Monoclinic YSc7N8 from first principles

The starting structure is that of ScN (Fm-3m), with 1/8 of the Sc replaced by Y in one ordered arrangement.

Method
Quantum ESPRESSO relaxed the cell in PBEsol, with GBRV 1.5 ultrasoft PBEsol pseudopotentials, cutoffs of 40 Ry for the orbitals and 320 Ry for the density, and Gaussian smearing of 0.02 eV. That geometry also served for r2SCAN (VASP). A copy was also relaxed with the machine-learned potential PET-OMat-S.

Computing times, on virtual CPUs of a shared server
Method | k-points | One run
PBEsol (Quantum ESPRESSO) | 5×8×3 | 2.4 min on 6 CPUs
r2SCAN (VASP) | 5×8×3 | not given
PET-OMat-S | n/a | under 1 s on 1 CPU
One run is the wall time to compute the 16-atom cell from scratch, at fixed geometry with those k-points, plus any analysis of its bands, orbitals and charges, which differs between methods.

Properties
Band gap (eV): PBEsol gives 0.00, r2SCAN gives 0.29
Formation energy (eV/atom): PBEsol gives −2.050, PET-OMat-S gives −1.922
Volume per atom (Å³): PBEsol gives 11.53, PET-OMat-S gives 11.94
Bulk modulus (GPa): PET-OMat-S gives 187

It has no band gap in PBEsol.

Stability
At 0 K, PET-OMat-S finds no imaginary vibration in a supercell of 32 atoms.

Structure
The crystal is monoclinic, P2/m (No. 10), with a = 5.536 Å, b = 3.195 Å, c = 10.595 Å, β = 100.0°. Its sites are N 2m (0.385, 0, 0.1293), 2n (0.376, 1/2, 0.6226), 2m (0.127, 0, 0.3768), 2n (0.131, 1/2, 0.8670); Sc 2n (0.254, 1/2, 0.2550), 1g (1/2, 0, 1/2), 1e (1/2, 1/2, 0), 2m (0.251, 0, 0.7463), 1f (0, 1/2, 1/2); Y 1a (0, 0, 0). Y has 6 N at 2.32 to 2.33 Å; Sc has 6 N at 2.21 to 2.29 Å.